Mn2CrSO7 (P21)

The starting structure is that of Zn2SeMoO7 (P21), with Mo replaced by Cr, Se replaced by S, and Zn replaced by Mn.

VASP relaxed the atoms and the lattice in PBE+U, with PBE PAW potentials (O, S, Cr_pv, Mn_pv), a 520 eV cutoff, Gaussian smearing of 0.05 eV, U = 3.7 eV on Cr d, U = 3.9 eV on Mn d and 4×3×3 k-points along the computed cell's own vectors. r2SCAN was run once at that geometry, with no U, from the same starting spins. Its potential for Cr has the 3p shell in the core. The spins are collinear and spin–orbit coupling is left out, so no moment has an orbital part. An atom's moment is the part within a sphere round it, so the atoms' moments needn't add up to the cell's. In a test, such moments on V to Ni lay typically 0.2 to 0.4 μB from measured ordered moments. In a test, a search of spin orders like the one below ended with antiparallel spins for three in four known antiferromagnets, and with parallel ones for seven in eight ferromagnets.

Computing times, on virtual CPUs of a shared server
Method | k-points | Work | Runs | Total CPU time
PBE+U (VASP) | 4×3×3 | 1 cell of 22 atoms, relaxed | 6 | 4.3 h
r2SCAN (VASP) | 4×3×3 | 1 cell of 22 atoms, fixed geometry | 1 | 59 min
A total includes any relaxation, mostly from another method's geometry, and further runs for band edges, spin states, other properties or references, whose cells and meshes can differ.

The PBE+U formation energy is against the pure elements, each relaxed by the same method but with no U on Cr or Mn. It includes the fitted corrections of Wang et al. (2021) that the Materials Project uses: −0.687 eV for each O, −1.999 eV for each Cr and −1.668 eV for each Mn. In a test on known compounds, such values lay typically 0.05 eV per atom from measured enthalpies, and over 0.18 in one case of ten. It doesn't show whether the crystal is stable against other compounds.

Net spin moment of the 22-atom cell: PBE+U gives 10.00 μB, r2SCAN gives 10.01 μB
Formation energy: PBE+U gives −1.867 eV/atom
Volume: PBE+U gives 14.52 Å³ per atom

In PBE+U the state given has antiparallel spins that don't cancel, and a gap at the computed k-points. Its spins started with sizes of 4 μB on Cr and 5 μB on Mn. The crystal was first relaxed from a start with parallel spins, and two other patterns of signs were then tried at that geometry. The lower lay 2 meV per atom of Cr or Mn below the first state, so it was relaxed in its turn and is the one given. The first had parallel spins, with a net moment of 20.00 μB for this cell. So small a difference leaves the true order open. The relaxation kept the symmetry of the atoms and their starting spins. Any distortions of under 0.02 Å were then averaged out.

The crystal is monoclinic (P21). Its 22-atom cell in JSON:
{"lattice_angstrom": [[5.3666, 0.0, 0.0101], [0.0, 8.6876, 0.0], [-1.0821, 0.0, 6.8516]], "species": ["O", "O", "O", "O", "O", "O", "O", "O", "O", "O", "O", "O", "O", "O", "S", "S", "Cr", "Cr", "Mn", "Mn", "Mn", "Mn"], "fractional": [[0.6627, 0.9416, 0.3924], [0.3373, 0.4416, 0.6076], [0.7655, 0.6854, 0.5207], [0.2345, 0.1854, 0.4793], [0.8704, 0.4677, 0.808], [0.1296, 0.9677, 0.192], [0.3623, 0.7914, 0.5546], [0.6377, 0.2914, 0.4454], [0.3119, 0.5945, 0.9866], [0.6881, 0.0945, 0.0134], [0.236, 0.2917, 0.0271], [0.764, 0.7917, 0.9729], [0.9726, 0.4937, 0.2087], [0.0274, 0.9937, 0.7913], [0.5456, 0.777, 0.3985], [0.4544, 0.277, 0.6015], [0.0983, 0.4615, 0.0099], [0.9017, 0.9615, 0.9901], [0.9378, 0.4581, 0.4991], [0.0622, 0.9581, 0.5009], [0.5601, 0.6301, 0.7885], [0.4399, 0.1301, 0.2115]]}

Spin moments in μB, in the same order of atoms:
PBE+U: 0.02 0.01 0.00 0.02 0.00 −0.01 0.02 0.00 −0.03 −0.03 −0.02 −0.03 0.02 −0.02 0.01 0.00 0.10 0.36 −4.61 4.61 4.59 4.58
r2SCAN: 0.03 0.01 0.00 0.03 0.01 0.01 0.04 −0.01 −0.03 −0.02 −0.02 0.00 0.04 0.01 0.01 0.00 0.11 0.39 −4.51 4.52 4.47 4.46